Relaxed structures from a DFT study of N on O's site in In2O3 (Ia-3); neutral

They can include metastable forms, forms that only their symmetry keeps from distorting, and reference structures, such as a clean host or a free molecule. Many lattices were held, and may come from another functional.

A supercell with the defect (32 In, 1 N and 47 O atoms, net moment 1 μB), relaxed in r2SCAN:
80
Lattice="0 0 -10.1756 0 10.1756 0 10.1756 0 0" pbc="T T T"
In 0 5.091 -10.173
In 7.633 7.285 -10.173
In 2.55 7.958 -10.163
In 5.096 10.17 -10.168
In 10.174 10.166 -10.174
O 3.667 1.344 -9.206
O 6.515 3.741 -9.206
O 1.425 6.427 -9.197
O 8.746 8.829 -9.196
O 9.202 1.424 -8.842
O 0.971 3.656 -8.847
O 6.058 6.512 -8.831
O 4.119 8.749 -8.825
O 1.346 9.192 -8.759
O 6.428 0.97 -8.744
O 3.746 4.115 -8.748
O 8.833 6.061 -8.749
In 5.087 2.544 -7.972
In -0.001 7.636 -7.97
In 2.883 0.001 -7.64
In 7.972 0.002 -7.631
In 2.204 5.095 -7.638
In 7.288 5.088 -7.634
In 10.171 2.548 -7.304
In 5.09 7.632 -7.285
O 1.331 0.977 -6.578
O 8.832 4.12 -6.524
O 3.746 6.065 -6.514
O 6.429 9.205 -6.51
O 4.114 1.43 -6.422
O 6.057 3.665 -6.434
O 0.975 6.533 -6.426
O 9.208 8.758 -6.424
O 8.73 1.352 -6.076
O 1.427 3.77 -6.089
O 6.517 6.433 -6.057
O 3.655 8.836 -6.059
In 10.172 0.011 -5.095
In 2.542 2.225 -5.112
In 7.626 2.888 -5.094
In 0 5.092 -5.098
In 5.091 5.092 -5.088
In 2.547 7.293 -5.084
In 7.629 7.979 -5.084
In 5.077 10.172 -5.083
O 6.499 1.343 -4.116
O 3.677 3.748 -4.125
O 8.75 6.432 -4.12
O 1.443 8.85 -4.092
N 0.915 1.543 -3.817
O 9.194 3.67 -3.761
O 6.432 4.117 -3.66
O 1.343 6.064 -3.663
O 4.116 6.515 -3.741
O 6.05 8.75 -3.74
O 8.823 9.192 -3.658
O 3.722 0.96 -3.64
In 5.084 2.544 -2.887
In 10.171 7.632 -2.887
In 7.975 5.09 -2.55
In 2.884 5.081 -2.548
In 2.23 10.139 -2.51
In 7.288 10.174 -2.543
In 10.167 2.556 -2.177
In 5.095 7.62 -2.197
O 8.824 0.962 -1.408
O 1.347 4.123 -1.412
O 6.434 6.053 -1.424
O 3.758 9.182 -1.408
O 6.055 1.421 -1.344
O 4.116 3.658 -1.346
O 9.203 6.512 -1.344
O 0.974 8.732 -1.336
O 1.451 1.315 -0.984
O 8.747 3.743 -0.975
O 3.663 6.421 -0.97
O 6.519 8.827 -0.968
In 7.628 2.196 0.001
In 2.548 2.884 -0.001
In 5.089 5.082 0

A supercell with the defect (64 In, 1 N and 95 O atoms, net moment 1 μB), relaxed in r2SCAN:
160
Lattice="-10.1756 -10.1756 0 -10.1756 0 -10.1756 0 -10.1756 -10.1756" pbc="T T T"
O -11.602 -11.521 -19.375
O -14.29 -13.839 -19.006
O -16.606 -16.236 -18.926
In -13.061 -15.264 -17.806
In -12.376 -10.173 -17.811
In -15.259 -12.719 -17.459
In -10.18 -7.626 -17.486
O -8.845 -9.198 -16.756
O -16.605 -14.289 -16.693
O -13.915 -11.148 -16.689
O -16.24 -18.922 -16.6
O -14.291 -16.689 -16.609
O -11.137 -11.595 -16.601
O -18.927 -16.582 -16.268
O -11.618 -8.822 -16.257
O -13.832 -13.919 -16.233
In -12.723 -17.465 -15.262
In -15.259 -15.259 -15.263
In -17.807 -13.062 -15.264
In -12.717 -12.374 -15.26
In -15.26 -10.174 -15.262
In -10.177 -10.163 -15.271
In -5.103 -10.18 -15.261
In -7.635 -7.95 -15.289
O -13.857 -19.007 -14.295
O -16.672 -16.604 -14.301
O -11.6 -13.923 -14.294
O -8.731 -11.5 -14.268
O -13.833 -8.83 -14.291
N -9.262 -8.629 -13.992
O -11.145 -16.692 -13.923
O -16.237 -13.836 -13.92
O -14.294 -11.6 -13.919
O -11.161 -6.5 -13.935
O -13.916 -16.236 -13.837
O -19.01 -14.298 -13.84
O -8.831 -14.282 -13.837
O -11.523 -11.16 -13.833
O -6.455 -9.216 -13.816
In -15.269 -17.806 -13.063
In -10.179 -12.718 -13.06
In -17.468 -15.27 -12.724
In -12.376 -15.263 -12.722
In -13.058 -10.176 -12.717
In -7.946 -10.213 -12.686
In -2.893 -10.176 -12.722
In -12.378 -5.084 -12.725
In -10.176 -17.809 -12.379
In -15.265 -12.719 -12.378
In -5.079 -12.73 -12.372
In -10.186 -7.615 -12.352
O -11.523 -19.38 -11.611
O -8.833 -16.234 -11.612
O -13.921 -14.292 -11.604
O -6.416 -11.167 -11.583
O -16.609 -11.148 -11.603
O -11.525 -9.211 -11.577
O -8.827 -6.053 -11.579
O -11.15 -13.836 -11.521
O -19.383 -11.604 -11.525
O -9.198 -11.617 -11.507
O -4.122 -8.753 -11.521
O -14.293 -8.749 -11.52
O -6.06 -6.515 -11.522
O -11.147 -3.664 -11.52
O -11.604 -16.607 -11.152
O -16.693 -13.922 -11.151
O -8.724 -8.858 -11.161
O -6.511 -13.927 -11.142
O -13.84 -11.52 -11.146
O -3.655 -11.522 -11.146
O -11.602 -6.432 -11.146
In -7.632 -17.464 -10.18
In -10.179 -15.263 -10.182
In -12.723 -13.063 -10.177
In -17.809 -12.38 -10.181
In -7.624 -12.388 -10.159
In -15.264 -10.176 -10.178
In -10.175 -10.183 -10.171
In -5.079 -10.18 -10.167
In -12.721 -7.98 -10.169
In -2.547 -7.974 -10.182
In -7.627 -7.291 -10.175
In -15.261 -5.093 -10.174
In -10.173 -5.084 -10.168
In -5.09 -5.086 -10.178
In -12.716 -2.889 -10.172
O -8.754 -13.92 -9.205
O -11.605 -11.521 -9.202
O -16.685 -8.829 -9.208
O -6.515 -8.835 -9.204
O -13.834 -6.433 -9.203
O -3.664 -6.431 -9.209
O -8.746 -3.746 -9.198
O -9.206 -16.686 -8.851
O -11.522 -14.291 -8.754
O -14.297 -13.836 -8.833
O -16.235 -11.601 -8.834
O -6.055 -11.603 -8.824
O -11.142 -8.752 -8.826
O -0.979 -8.748 -8.849
O -9.203 -6.522 -8.829
O -8.832 -0.98 -8.765
O -8.829 -11.149 -8.745
O -13.922 -9.205 -8.745
O -3.746 -9.203 -8.749
O -6.431 -6.059 -8.749
O -11.516 -4.115 -8.745
In -10.182 -12.718 -7.974
In -15.264 -7.632 -7.972
In -5.088 -7.631 -7.975
In -10.171 -2.539 -7.972
In -7.974 -15.255 -7.641
In -17.47 -10.173 -7.645
In -12.379 -10.175 -7.628
In -7.287 -10.176 -7.627
In -7.974 -5.089 -7.629
In -2.891 -5.085 -7.636
In -10.176 -7.632 -7.284
In -5.091 -2.542 -7.29
O -13.927 -11.144 -6.512
O -8.832 -9.204 -6.511
O -11.519 -6.06 -6.514
O -1.346 -6.054 -6.527
O -6.433 -4.114 -6.512
O -9.204 -13.822 -6.433
O -11.152 -11.599 -6.432
O -6.058 -8.748 -6.431
O -4.12 -6.509 -6.435
O -9.203 -3.656 -6.426
O -6.511 -11.517 -6.055
O -11.606 -8.832 -6.053
O -8.748 -6.429 -6.056
O -3.664 -3.741 -6.061
O -6.524 -1.341 -6.063
In -10.178 -15.259 -5.101
In -12.725 -12.373 -5.089
In -10.177 -10.177 -5.087
In -7.631 -7.975 -5.086
In -2.547 -7.285 -5.096
In -10.175 -5.087 -5.087
In -5.09 -5.086 -5.089
In -7.631 -2.883 -5.084
O -8.752 -11.521 -4.118
O -6.516 -6.43 -4.117
O -1.428 -3.738 -4.12
O -11.525 -11.146 -3.663
O -6.431 -9.204 -3.661
O -9.204 -8.751 -3.745
O -3.749 -6.056 -3.662
O -6.059 -3.661 -3.741
O -4.125 -1.426 -3.742
In -10.177 -12.721 -2.891
In -5.087 -7.632 -2.888
In -7.976 -10.177 -2.546
In -7.288 -5.088 -2.545
O -3.74 -4.121 -1.423
O -6.058 -6.516 -1.345
O -8.75 -8.833 -0.974
In -0.003 -0.001 -0.006

A supercell with the defect (32 In, 1 N and 47 O atoms, net moment 1 μB), relaxed in HSE06:
80
Lattice="0 0 -10.1514 0 10.1514 0 10.1514 0 0" pbc="T T T"
In -0.001 5.079 -10.15
In 7.615 7.267 -10.149
In 2.546 7.938 -10.136
In 5.087 10.145 -10.142
O 3.658 1.341 -9.185
O 6.498 3.732 -9.184
O 1.421 6.412 -9.173
O 8.727 8.808 -9.174
O 9.18 1.42 -8.824
O 0.971 3.648 -8.828
O 6.045 6.496 -8.81
O 4.108 8.73 -8.802
O 6.413 0.971 -8.725
O 3.736 4.103 -8.73
O 8.812 6.049 -8.73
O 1.343 9.17 -8.742
In 5.074 2.539 -7.956
In -0.001 7.619 -7.953
In 2.876 0.003 -7.622
In 7.954 0.003 -7.614
In 2.197 5.082 -7.62
In 7.269 5.077 -7.616
In 10.146 2.543 -7.288
In 5.077 7.615 -7.266
O 1.328 0.977 -6.564
O 8.809 4.11 -6.51
O 3.735 6.053 -6.498
O 6.414 9.182 -6.494
O 4.102 1.427 -6.408
O 6.043 3.659 -6.421
O 0.973 6.519 -6.411
O 9.183 8.74 -6.411
O 8.707 1.352 -6.067
O 1.42 3.763 -6.078
O 6.5 6.42 -6.045
O 3.647 8.816 -6.045
In 10.144 0.012 -5.086
In 2.536 2.221 -5.102
In 7.607 2.885 -5.082
In 5.077 5.081 -5.076
In 10.149 5.083 -5.087
In 2.539 7.277 -5.072
In 7.61 7.963 -5.073
In 5.064 10.15 -5.071
O 6.481 1.343 -4.105
O 3.667 3.74 -4.114
O 8.729 6.423 -4.11
O 1.439 8.836 -4.078
N 0.896 1.555 -3.823
O 9.164 3.672 -3.753
O 6.413 4.107 -3.653
O 1.34 6.055 -3.656
O 4.103 6.5 -3.732
O 6.036 8.732 -3.731
O 8.801 9.17 -3.651
O 3.708 0.96 -3.632
In 5.071 2.539 -2.882
In 10.146 7.616 -2.881
In 7.269 0 -2.537
In 2.877 5.07 -2.543
In 7.955 5.08 -2.547
In 2.235 10.105 -2.5
In 10.138 2.555 -2.174
In 5.086 7.6 -2.191
O 8.803 0.963 -1.406
O 1.344 4.111 -1.409
O 6.42 6.041 -1.42
O 3.754 9.154 -1.399
O 6.041 1.417 -1.342
O 4.103 3.651 -1.344
O 9.179 6.496 -1.343
O 0.976 8.71 -1.333
O 1.448 1.311 -0.997
O 8.727 3.735 -0.975
O 3.655 6.406 -0.969
O 6.504 8.805 -0.968
In 7.61 2.19 0
In 2.541 2.877 -0.005
In 5.076 5.07 0
In -0.001 10.142 -0.002

A supercell with the defect (32 In, 1 N and 47 O atoms, net moment 1 μB), relaxed in PBEsol:
80
Lattice="0 0 -10.1698 0 10.1698 0 10.1698 0 0" pbc="T T T"
In 5.086 0 -10.168
In 2.547 2.891 -10.168
In 2.542 7.964 -10.165
In 10.164 10.162 -10.166
O 3.666 1.348 -9.197
O 6.51 3.742 -9.202
O 1.421 6.428 -9.195
O 8.738 8.825 -9.19
O 9.192 1.425 -8.835
O 0.97 3.661 -8.84
O 6.055 6.51 -8.828
O 4.111 8.749 -8.826
O 1.341 9.189 -8.753
O 6.422 0.973 -8.743
O 3.744 4.117 -8.746
O 8.827 6.06 -8.749
In 5.084 2.544 -7.97
In 10.167 7.633 -7.967
In 2.881 0.005 -7.635
In 7.968 0.003 -7.627
In 2.199 5.095 -7.635
In 7.282 5.087 -7.632
In 10.166 2.548 -7.298
In 5.085 7.631 -7.284
O 1.328 0.978 -6.568
O 8.825 4.117 -6.521
O 3.744 6.063 -6.512
O 6.425 9.199 -6.507
O 4.106 1.431 -6.418
O 6.054 3.666 -6.433
O 0.975 6.526 -6.426
O 9.201 8.757 -6.418
O 8.727 1.352 -6.073
O 1.425 3.767 -6.086
O 6.512 6.431 -6.059
O 3.655 8.832 -6.062
In 10.166 0.017 -5.083
In 2.531 2.219 -5.099
In 7.621 2.888 -5.096
In 0.002 5.088 -5.099
In 5.089 5.091 -5.087
In 2.547 7.286 -5.084
In 7.625 7.975 -5.083
In 5.075 10.167 -5.085
O 6.495 1.343 -4.115
O 3.679 3.747 -4.121
O 8.746 6.422 -4.117
O 1.439 8.831 -4.094
N 0.947 1.5 -3.784
O 9.197 3.659 -3.765
O 6.434 4.113 -3.663
O 1.342 6.058 -3.665
O 4.114 6.509 -3.742
O 6.047 8.747 -3.741
O 8.815 9.182 -3.657
O 3.734 0.962 -3.64
In 5.084 2.546 -2.888
In 10.167 7.626 -2.889
In 2.886 5.079 -2.548
In 7.973 5.086 -2.547
In 2.207 10.155 -2.521
In 7.28 10.168 -2.542
In 0 2.546 -2.18
In 5.085 7.623 -2.197
O 8.817 0.963 -1.408
O 1.348 4.12 -1.412
O 6.43 6.054 -1.426
O 3.739 9.189 -1.416
O 6.052 1.422 -1.346
O 4.114 3.661 -1.346
O 9.196 6.508 -1.346
O 0.967 8.736 -1.338
O 1.445 1.321 -0.959
O 8.748 3.739 -0.983
O 3.661 6.425 -0.974
O 6.504 8.824 -0.97
In 7.623 2.195 -0.002
In 0 5.089 -0.001
In 5.086 5.084 -0.002
In 7.626 7.282 -0.001
